MnZn2SiO5 (P4/nmm)

The starting structure is that of Li2TiSiO5 (P4/nmm), with Ti replaced by Mn, and Li replaced by Zn.

Method
VASP relaxed the atoms and the lattice in PBE+U, with PBE PAW potentials (O, Si, Mn_pv, Zn), a 520 eV cutoff, Gaussian smearing of 0.05 eV, U = 3.9 eV on Mn d and 4×4×5 k-points along the computed cell's own vectors. r2SCAN was run once at that geometry, with no U, from the same starting spins. The spins are collinear and spin–orbit coupling is left out, so no moment has an orbital part. An atom's moment is the part within a sphere round it, so the atoms' moments needn't add up to the cell's. In a test, such moments on V to Ni lay typically 0.2 to 0.4 μB from measured ordered moments. In a test, a search of spin orders like the one below ended with antiparallel spins for three in four known antiferromagnets, and with parallel ones for seven in eight ferromagnets.

Computing times, on virtual CPUs of a shared server
Method | k-points | Work | Runs | Total CPU time
PBE+U (VASP) | 4×4×5 | 1 cell of 18 atoms, relaxed | 3 | 21 min
r2SCAN (VASP) | 4×4×5 | 1 cell of 18 atoms, fixed geometry | 1 | 22 min
A total includes any relaxation, mostly from another method's geometry, and further runs for band edges, spin states, other properties or references, whose cells and meshes can differ.

A machine-learned potential finds that the relaxed structure, once disturbed, distorts and gains about 28 meV per atom or more. The PBE+U formation energy is against the pure elements, each relaxed by the same method but with no U on Mn. It includes the fitted corrections of Wang et al. (2021) that the Materials Project uses: −0.687 eV for each O and −1.668 eV for each Mn. In a test on known compounds, such values lay typically 0.05 eV per atom from measured enthalpies, and over 0.18 in one case of ten. It doesn't show whether the crystal is stable against other compounds.

Structure
The crystal is tetragonal (P4/nmm). Its 18-atom cell in JSON:
{"lattice_angstrom": [[6.6136, 0.0, 0.0], [0.0, 6.6136, 0.0], [0.0, 0.0, 4.6797]], "species": ["O", "O", "O", "O", "O", "O", "O", "O", "O", "O", "Si", "Si", "Mn", "Mn", "Zn", "Zn", "Zn", "Zn"], "fractional": [[0.5, 0.0, 0.3715], [0.0, 0.5, 0.6285], [0.5, 0.3056, 0.7811], [0.5, 0.6944, 0.7811], [0.6944, 0.5, 0.2189], [0.0, 0.8056, 0.2189], [0.0, 0.1944, 0.2189], [0.3056, 0.5, 0.2189], [0.8056, 0.0, 0.7811], [0.1944, 0.0, 0.7811], [0.5, 0.5, 0.0], [0.0, 0.0, 0.0], [0.5, 0.0, 0.9408], [0.0, 0.5, 0.0592], [0.75, 0.25, 0.5], [0.25, 0.75, 0.5], [0.25, 0.25, 0.5], [0.75, 0.75, 0.5]]}

Spin moments in μB, in the same order of atoms:
PBE+U: 0.04 0.04 0.02 0.02 0.02 0.02 0.02 0.02 0.02 0.02 0.01 0.01 4.60 4.60 0.01 0.01 0.01 0.01
r2SCAN: 0.08 0.08 0.03 0.03 0.03 0.03 0.03 0.03 0.03 0.03 0.01 0.01 4.50 4.50 0.00 0.00 0.00 0.00

Results
Net spin moment of the 18-atom cell: PBE+U gives 10.00 μB, r2SCAN gives 10.00 μB
Formation energy: PBE+U gives −2.226 eV/atom
Volume: PBE+U gives 11.37 Å³ per atom

In PBE+U the state given has parallel spins, and a gap at the computed k-points. Its spins started with sizes of 5 μB on Mn. The crystal was first relaxed from a start with parallel spins, and one other pattern of signs was then tried at that geometry. The first state is the one given. The other had antiparallel spins that cancel, and lay within 1 meV per atom of Mn of it, above or below. So small a difference leaves the true order open. The relaxation kept the symmetry of the atoms and their starting spins. Any distortions of under 0.02 Å were then averaged out.